Relaxed structures: Ni2AgIn

Films of Ni2AgIn with (10-10) faces were cut to different thicknesses. Each has the bulk's composition, and bare surfaces. The in-plane lattice was held at the bulk's, and all atoms relaxed.

The (10-10) surface of Ni2AgIn (P-3m1), 5.8 Å film, relaxed in r2SCAN:
16
Lattice="5.0964 0 0 0 8.7294 0 0 0 17.3866" pbc="T T F"
In 2.548 8.443 6.419
Ni 0 4.531 6.709
Ni 0 8.59 6.66
Ag 2.548 5.543 6.773
In 0 2.185 7.612
Ag 0 6.554 8.208
Ni 1.274 0 8.693
Ni 3.822 0 8.693
Ni 1.274 4.365 8.693
Ni 3.822 4.365 8.693
Ag 2.548 2.176 9.179
In 2.548 6.544 9.774
Ag 0 3.186 10.614
Ni 2.548 0.139 10.726
Ni 2.548 4.198 10.678
In 0 0.286 10.968

The (10-10) surface of Ni2AgIn (P-3m1), 5.8 Å film, relaxed in PBEsol:
16
Lattice="5.0646 0 0 0 8.6878 0 0 0 17.3866" pbc="T T F"
In 2.532 8.376 6.429
Ni 0 4.525 6.704
Ni 0 8.548 6.662
Ag 2.532 5.527 6.797
In 0 2.181 7.627
Ag 0 6.525 8.206
Ni 1.266 0 8.693
Ni 3.798 0 8.693
Ni 1.266 4.344 8.693
Ni 3.798 4.344 8.693
Ag 2.532 2.163 9.18
In 2.532 6.507 9.759
Ag 0 3.16 10.59
Ni 2.532 0.139 10.725
Ni 2.532 4.163 10.683
In 0 0.312 10.958

The (10-10) surface of Ni2AgIn (P-3m1), 10.2 Å film, relaxed in r2SCAN:
28
Lattice="5.0964 0 0 0 8.7294 0 0 0 21.7733" pbc="T T F"
In 2.548 8.368 6.443
Ni 0 0.009 6.626
Ag 2.548 5.319 6.629
Ni 0 4.39 6.686
In 0 2.195 7.886
Ag 0 6.555 7.938
Ni 1.275 0.009 8.685
Ni 3.822 0.009 8.685
Ni 1.287 4.375 8.692
Ni 3.809 4.375 8.692
Ag 2.548 2.198 9.386
In 2.548 6.55 9.48
In 0 0 10.887
Ni 2.548 0 10.887
Ag 0 4.365 10.887
Ni 2.548 4.365 10.887
In 2.548 2.179 12.293
Ag 2.548 6.531 12.387
Ni 1.287 4.355 13.081
Ni 3.809 4.355 13.081
Ni 1.275 8.72 13.088
Ni 3.822 8.72 13.088
Ag 0 2.174 13.835
In 0 6.534 13.887
Ag 2.548 3.411 15.144
Ni 0 4.339 15.087
Ni 0 8.72 15.147
In 2.548 0.361 15.33

The (10-10) surface of Ni2AgIn (P-3m1), 10.2 Å film, relaxed in PBEsol:
28
Lattice="5.0646 0 0 0 8.6878 0 0 0 21.7733" pbc="T T F"
In 2.532 8.231 6.461
Ni 0 8.681 6.646
Ni 0 4.39 6.698
Ag 2.532 5.297 6.664
In 0 2.187 7.897
Ag 0 6.524 7.98
Ni 1.272 0.014 8.692
Ni 3.792 0.014 8.692
Ni 1.278 4.346 8.705
Ni 3.786 4.346 8.705
Ag 2.532 2.185 9.4
In 2.532 6.516 9.493
In 0 0 10.887
Ni 2.532 0 10.887
Ag 0 4.344 10.887
Ni 2.532 4.344 10.887
In 2.532 2.172 12.28
Ag 2.532 6.502 12.373
Ni 1.278 4.341 13.069
Ni 3.786 4.341 13.069
Ni 1.272 8.674 13.081
Ni 3.792 8.674 13.081
Ag 0 2.164 13.793
In 0 6.501 13.877
Ni 0 0.007 15.127
Ag 2.532 3.391 15.109
Ni 0 4.298 15.076
In 2.532 0.457 15.312

The (10-10) surface of Ni2AgIn (P-3m1), 14.6 Å film, relaxed in r2SCAN:
40
Lattice="5.0964 0 0 0 8.7294 0 0 0 26.1599" pbc="T T F"
In 2.548 8.336 6.433
Ni 0 8.709 6.62
Ni 0 4.373 6.718
Ag 2.548 5.268 6.708
In 0 2.167 7.879
Ag 0 6.533 7.959
Ni 1.274 8.711 8.676
Ni 3.822 8.711 8.676
Ni 1.255 4.354 8.765
Ni 3.841 4.354 8.765
Ag 2.548 2.173 9.398
In 2.548 6.526 9.502
Ag 0 3.693 10.923
Ni 2.548 4.33 10.914
In 0 8.727 10.891
Ni 2.548 8.718 10.861
In 2.548 2.169 12.365
Ag 2.548 6.528 12.373
Ni 1.274 0 13.08
Ni 3.822 0 13.08
Ni 1.274 4.365 13.08
Ni 3.822 4.365 13.08
Ag 0 2.201 13.787
In 0 6.56 13.795
Ni 0 4.4 15.246
Ag 2.548 5.037 15.237
Ni 0 0.011 15.299
In 2.548 0.003 15.269
In 0 2.204 16.658
Ag 0 6.557 16.762
Ni 1.293 4.376 17.395
Ni 3.803 4.376 17.395
Ni 1.274 0.019 17.484
Ni 3.822 0.019 17.484
Ag 2.548 2.196 18.201
In 2.548 6.562 18.281
Ni 2.548 4.356 19.442
Ni 2.548 0.02 19.54
Ag 0 3.461 19.452
In 0 0.394 19.727

The (10-10) surface of Ni2AgIn (P-3m1), 14.6 Å film, relaxed in PBEsol:
40
Lattice="5.0646 0 0 0 8.6878 0 0 0 26.1599" pbc="T T F"
In 2.532 8.188 6.468
Ni 0 8.658 6.655
Ni 0 4.381 6.762
Ag 2.532 5.249 6.778
In 0 2.165 7.907
Ag 0 6.512 8.024
Ni 1.274 8.682 8.695
Ni 3.791 8.682 8.695
Ni 1.242 4.333 8.813
Ni 3.823 4.333 8.813
Ag 2.532 2.165 9.438
In 2.532 6.498 9.54
In 0 0.059 10.896
Ag 0 3.59 10.948
Ni 2.532 4.31 10.937
Ni 2.532 8.681 10.88
In 2.532 2.159 12.385
Ag 2.532 6.502 12.384
Ni 1.266 0 13.08
Ni 3.798 0 13.08
Ni 1.266 4.344 13.08
Ni 3.798 4.344 13.08
Ag 0 2.186 13.776
In 0 6.528 13.775
Ni 0 4.378 15.223
Ag 2.532 5.098 15.212
Ni 0 0.007 15.28
In 2.532 8.629 15.264
In 0 2.19 16.62
Ag 0 6.523 16.722
Ni 1.29 4.355 17.346
Ni 3.774 4.355 17.346
Ni 1.259 0.006 17.465
Ni 3.806 0.006 17.465
Ag 2.532 2.176 18.136
In 2.532 6.523 18.252
Ag 0 3.439 19.382
Ni 2.532 4.307 19.398
Ni 2.532 0.03 19.505
In 0 0.5 19.691
